Relaxed structures: SiRu

Films of SiRu with (110) faces were cut to different thicknesses. Each has the bulk's composition, and bare surfaces. The in-plane lattice was held at the bulk's, and all atoms relaxed.

The (110) surface of SiRu (Pm-3m), 4.1 Å film, relaxed in PBEsol:
4
Lattice="2.9096 0 0 0 4.1148 0 0 0 15.0574" pbc="T T F"
Ru 1.455 0 6.531
Si 0 2.057 6.547
Si 0 0 8.511
Ru 1.455 2.057 8.527

The (110) surface of SiRu (Pm-3m), 6.2 Å film, relaxed in PBEsol:
6
Lattice="2.9096 0 0 0 4.1148 0 0 0 17.1148" pbc="T T F"
Si 0 2.057 6.482
Ru 1.455 0 6.592
Si 0 0 8.557
Ru 1.455 2.057 8.557
Ru 1.455 0 10.523
Si 0 2.057 10.633

The (110) surface of SiRu (Pm-3m), 8.2 Å film, relaxed in PBEsol:
8
Lattice="2.9096 0 0 0 4.1148 0 0 0 19.1722" pbc="T T F"
Si 0 2.057 6.473
Ru 1.455 0 6.584
Si 0 0 8.52
Ru 1.455 2.057 8.604
Ru 1.455 0 10.568
Si 0 2.057 10.653
Ru 1.455 2.057 12.588
Si 0 0 12.699

The (110) surface of SiRu (Pm-3m), 10.3 Å film, relaxed in PBEsol:
10
Lattice="2.9096 0 0 0 4.1148 0 0 0 21.2297" pbc="T T F"
Si 0 2.057 6.461
Ru 1.455 0 6.589
Si 0 0 8.526
Ru 1.455 2.057 8.604
Ru 1.455 0 10.615
Si 0 2.057 10.615
Ru 1.455 2.057 12.625
Si 0 0 12.704
Ru 1.455 0 14.64
Si 0 2.057 14.769
